Relaxed structures: SiC

In SiC, every Si atom was replaced by Nb, Sn or Ta. Each began in the structure of SiC, and the atoms and the lattice relaxed within its symmetry.

NbC (P63mc), unstable to distortion according to a learned potential, relaxed in PBEsol (VASP):
{"group": "P6_3mc", "cell": {"a": 3.647, "c": 12.959}, "sites": [["C", "2a", 0, 0, 0.3494], ["C", "2b", "1/3", "2/3", 0.0235], ["C", "2b", "1/3", "2/3", 0.6742], ["Nb", "2a", 0, 0, 0.0247], ["Nb", "2b", "1/3", "2/3", 0.1905], ["Nb", "2b", "1/3", "2/3", 0.8608]]}
